Cubic NaSrPbNbO6 from first principles

This crystal was modelled from NaSrSnNbO6 (F-43m) by replacing Sn by Pb.

Method
We optimised the atoms and lattice with plane-wave HSE06 in VASP, keeping the symmetry. We then ran mBJ (VASP) on the result. For comparison we relaxed it with r2SCAN (VASP) and the machine-learned potential MACE-MPA-0.

Computing times, on virtual CPUs of a shared Intel Xeon server
Method | k-points | One run
HSE06 (VASP) | 3×3×3 | 5.2 min on 8 CPUs
r2SCAN (VASP) | 5×5×5 | 2.1 min on 1 CPU
mBJ (VASP) | 5×5×5 | 7.8 min on 1 CPU
DD-PBE0 (VASP) | 3×3×3 | 3.4 min on 8 CPUs
HSE06+BSE (VASP) | 5×5×5 | 14 min on 16 CPUs
MACE-MPA-0 | n/a | under 1 s on 1 CPU
One run is the wall time to compute the 10-atom cell from scratch, at fixed geometry with those k-points, plus any analysis of its bands, orbitals and charges, which differs between methods. One run of DD-PBE0 (VASP) leaves out the run for its permittivity. Semilocal runs correct the energies, forces and stresses of HSE06 (VASP) for a coarse k-mesh, and a single run's time leaves them out. The time of a method with +BSE in its name includes its semilocal bands and screening, but not the run whose gap it borrows.

A machine-learned potential finds that this structure, once disturbed, distorts and gains at least 49 meV per atom. Spin-orbit coupling is left out of the properties listed below, though the crystal holds Pb. The HSE06 k-mesh is coarse, which can put its gap about 0.05 eV off.

Structure
Cubic, F-43m (No. 216), with a = 8.152 Å
O 24g (0.010, 1/4, 3/4)
Na 4a (0, 0, 0)
Sr 4b (0, 0, 1/2)
Nb 4d (1/4, 1/4, 3/4)
Pb 4c (1/4, 1/4, 1/4)

Nb has 6 O at 1.96 Å; Pb has 6 O at 2.12 Å.

Properties
Property | Method and value
Band gap (eV) | HSE06 gives 3.47, r2SCAN gives 2.26, mBJ gives 2.69
Formation energy (eV/atom) | HSE06 gives −2.145, r2SCAN gives −2.315, MACE-MPA-0 gives −2.175
Volume per atom (Å³) | HSE06 gives 13.54, r2SCAN gives 13.73, MACE-MPA-0 gives 14.37
Harmonic-mean electron mass (m_e) | r2SCAN gives 0.294, mBJ gives 0.298
Highest TO phonon at Γ (cm⁻¹) | MACE-MPA-0 gives 771

In HSE06 the gap is nearly direct; the valence edge is mainly O p. Excitons were added by the Bethe-Salpeter equation (HSE06+BSE, in VASP), on r2SCAN bands moved rigidly to the gap of HSE06. The equation's k-mesh and limited bands can put its refractive index 5% off, or 10% near the absorption edge. HSE06's gap is often 1 to 3 eV too narrow in a wide-gap crystal, and about 1 eV in a thin film, which puts the excitons too low by as much, and an index up to 15% too high. In HSE06+BSE, the mean refractive index at 589 nm is 2.29.

Stability
At 0 K, PBEsol in the program VASP finds it unstable, with imaginary vibration at the zone centre (down to 164i cm⁻¹).